Computed properties of CrTi2HfN4 (Cm)

The starting structure is that of TiN (Fm-3m), with 1/4 of the Ti replaced by Hf and 1/4 of the Ti replaced by Cr in one ordered arrangement.

Method
Structure relaxed by PBEsol in the program VASP. Relaxed separately: the machine-learned potential MACE-MPA-0.

Computing times, on virtual CPUs of a shared Intel Xeon server
Method | k-points | One run
PBEsol (VASP) | 12×12×7 | not given
r2SCAN (VASP) | 12×12×7 | not given
MS-B86bl (VASP) | 12×12×7 | not given
HSE06 (VASP) | 7×7×4 | not given
MACE-MPA-0 | n/a | under 1 s on 1 CPU
PBEsol+DMFT (w2dynamics) | 12×12×6 | 19 min on 8 CPUs
One run is the wall time to compute the 8-atom cell from scratch, at fixed geometry with those k-points, plus any analysis of its bands, orbitals and charges, which differs between methods. DMFT's k-points and times are for primitive cells, which can have fewer atoms, and one run covers its bands and all the iterations of its loop.

The density of states is a broadened average over interpolated bands, and can be 20% or more from the value at the Fermi level itself. The spins were started parallel, and another order may lie lower.

Structure
data_CrTi2HfN4
_symmetry_space_group_name_H-M 'Cm'
_symmetry_Int_Tables_number 8
_cell_length_a 9.8
_cell_length_b 3.032
_cell_length_c 5.26
_cell_angle_alpha 90
_cell_angle_beta 99.94
_cell_angle_gamma 90
loop_
_atom_site_label
_atom_site_fract_x
_atom_site_fract_y
_atom_site_fract_z
N1 0.883 0 0.6215
N2 0.3752 0 0.1247
N3 0.6196 0 0.88
N4 0.123 0 0.3697
Ti1 0.0024 0 0.0225
Ti2 0.7638 0 0.2562
Cr1 0.487 0 0.4826
Hf1 0.2459 0 0.7429

Properties
Property | Method and value
Formation energy (eV/atom) | PBEsol gives −1.602, MACE-MPA-0 gives −1.423
Spin moment per atom (μB) | PBEsol gives 0.10
Volume per atom (Å³) | PBEsol gives 9.62, MACE-MPA-0 gives 9.89
Bulk modulus (GPa) | MACE-MPA-0 gives 222
Density of states within 0.4 eV of E_F (states/eV per atom) | PBEsol gives 0.31

It has no band gap in PBEsol, and the states at the Fermi level are mainly Cr d and Ti d. Dynamical mean-field theory (PBEsol+DMFT in w2dynamics; U = 5.7 eV and J = 0.7 eV on Cr d; U = 4.6 eV and J = 0.57 eV on Ti d; a static U of 6 eV on N p) describes the paramagnet at 600 K. Such results depend on U and J, and some true Mott insulators stay metals. The paramagnet is a metal whose quasiparticles are damped, so its mass enhancement is rough. It has a mass enhancement of 2.1 and unscreened d moments of up to 0.8 μB.

Stability
At 0 K, MACE-MPA-0 finds no imaginary vibration in a supercell of 64 atoms.